Ti2ZrTaW4Si4 (Amm2)

This crystal was modelled from HfTaW2Si2 (Fmm2; itself made from Ta2Si by substitution) by making a 1 + 1 superlattice of Ta and Zr (010) planes (on the ordered crystal's own axes), then replacing Hf by Ti.

Method
r2SCAN: meta-GGA DFT, gave the structure
PBEsol: plane-wave DFT, relaxed for itself
PET-MAD-S 1.6: machine-learned potential, relaxed for itself

Computing times, on virtual CPUs of a shared AMD EPYC server
Method | k-points | One run
r2SCAN | 8×8×4 | 2.1 min on 1 CPU
PBEsol | 8×8×4 | 84 s on 1 CPU
r2SCAN+SOC | 8×8×4 | 2.5 min on 2 CPUs
PET-MAD-S 1.6 | n/a | under 1 s on 1 CPU
PBEsol+DMFT (w2dynamics) | 8×8×4 | not given
One run is the wall time to compute the 12-atom cell from scratch, at fixed geometry with those k-points, plus any analysis of its bands, orbitals and charges, which differs between methods. DMFT's k-points and times are for primitive cells, which can have fewer atoms, and one run covers its bands and all the iterations of its loop.

The density of states is a broadened average over interpolated bands, and can be 20% or more from the value at the Fermi level itself.

Structure
The crystal is orthorhombic (Amm2). Its primitive cell in fractional coordinates:
a, b, c = 4.888, 4.888, 8.685 Å; α, β, γ = 90°, 90°, 118.27°
Si 0.4956 0.0022 0.253
Si 0.9978 0.5044 0.747
Si 0.9978 0.5044 0.253
Si 0.4956 0.0022 0.747
Ti 0.1733 0.8267 0
Ti 0.6642 0.3358 0.5
Zr 0.8468 0.1532 0
Ta 0.3373 0.6627 0.5
W 0.4981 0.5019 0.1632
W 0.9977 0.0023 0.6549
W 0.9977 0.0023 0.3451
W 0.4981 0.5019 0.8368

Stability
At 0 K, PBEsol finds no imaginary vibration at the zone centre.

Properties
Property | Method and value
Formation energy (eV/atom) | r2SCAN gives −0.457, PBEsol gives −0.495, PET-MAD-S 1.6 gives −0.477
Volume per atom (Å³) | r2SCAN gives 15.23, PBEsol gives 15.04, PET-MAD-S 1.6 gives 15.09
Bulk modulus (GPa) | r2SCAN gives 223, PBEsol gives 223, PET-MAD-S 1.6 gives 202
Density of states within 0.4 eV of E_F (states/eV per atom) | r2SCAN gives 0.66, PBEsol gives 0.71
Shear modulus (GPa) | r2SCAN gives 122, PBEsol gives 120, PET-MAD-S 1.6 gives 116

It has no band gap in r2SCAN, and the states at the Fermi level are mainly W d and Ti d. Dynamical mean-field theory (PBEsol+DMFT in w2dynamics; U = 3.7 eV and J = 0.57 eV on Ti d) describes the paramagnet at 600 K. Such results depend on U and J. The paramagnet is a Fermi liquid. It has a mass enhancement of 1.1 and no large unscreened d moment.